Computed properties of TiPtZn (P4mm)

This crystal was derived from TiRhZn (P4mm) by replacing Rh by Pt.

How was it computed?
The geometry is from r2SCAN (500 eV cutoff) under symmetry constraints. Values from the hybrid HSE06 follow a separate relaxation.

Computing times, on virtual CPUs of a shared AMD EPYC server
Method | k-points | One run
r2SCAN | 14×14×4 | 1.9 min on 1 CPU
r2SCAN+rVV10 | 14×14×4 | 64 s on 1 CPU
HISS | 11×11×3 | 77 s on 4 CPUs
HSE06 | 11×11×3 | 79 s on 4 CPUs
PBEsol+DMFT (w2dynamics) | 16×16×4 | not given
One run is the wall time to compute the 6-atom cell from scratch, at fixed geometry with those k-points, plus any analysis of its bands, orbitals and charges, which differs between methods. DMFT's k-points and times are for primitive cells, which can have fewer atoms, and one run covers its bands and all the iterations of its loop.

The plasma energy is the unscreened one, from the bands' slopes on the Fermi surface, which was sampled on a fine grid of its own, and not on the k-mesh. It is not the plasmon's energy, which is shifted by transitions between bands. Among metals that have been measured, Drude fits to optical data mostly come within 10% of such values for simple and noble metals. They are up to about 40% lower for transition metals and their compounds, and lower still for strongly correlated ones. The mean over directions is a root mean square. Spin-orbit coupling can matter with Pt: in tests on metals with 5d elements, it lowered the plasma energy by 5% typically and 17% at most. The resistivity is only the part that phonons cause in a perfect, ordered crystal, by the Boltzmann equation with harmonic phonons and no thermal expansion. In tests, half of 74 compounds measured 1.1 to 2 times r2SCAN's value, or 1.2 to 2.1 times PBEsol's, in part from their defects. A quarter measured more, carbides often several times as much, and a few about a third less than was computed. Spin-orbit coupling is left out, and can matter with Pt: in tests with Ta, W, Re, Ir and Pt, leaving it out put the resistivity 4 to 36% low. The mean over directions is the inverse of the mean conductivity, and is near a polycrystal's value. HSE06 tends to make a metal's bands too wide and its moments too large, so a GGA is often nearer to measurement.

What does the calculation predict?
Method | Formation energy (eV/atom) | Volume per atom (Å³) | Resistivity from phonons at 300 K (mean over directions), in μΩ cm | Drude plasma energy (mean over directions), in eV
r2SCAN | −0.647 | 14.85 | 39.7 | 4.34
HSE06 | −0.660 | 14.97 | n/a | n/a

It has no band gap in r2SCAN, and the states at the Fermi level are mainly Ti d. It has none in HISS or HSE06 either. Dynamical mean-field theory (PBEsol+DMFT in w2dynamics; U = 3.7 eV and J = 0.57 eV on Ti d) describes the paramagnet at 600 K. Such results depend on U and J. The paramagnet is a Fermi liquid. It has a mass enhancement of 1.3 and no large unscreened d moment.

What is known of its stability?
At 0 K, r2SCAN finds no imaginary vibration in a supercell of 300 atoms.

Where are the atoms?
The crystal is tetragonal (P4mm). Its primitive cell in POSCAR format:
TiPtZn
1.0
2.8344 0 0
0 2.8344 0
0 0 11.0942
Ti Zn Pt
2 2 2
Direct
0 0 0.0034
0 0 0.3476
0 0 0.6746
0.5 0.5 0.5187
0.5 0.5 0.1763
0.5 0.5 0.8354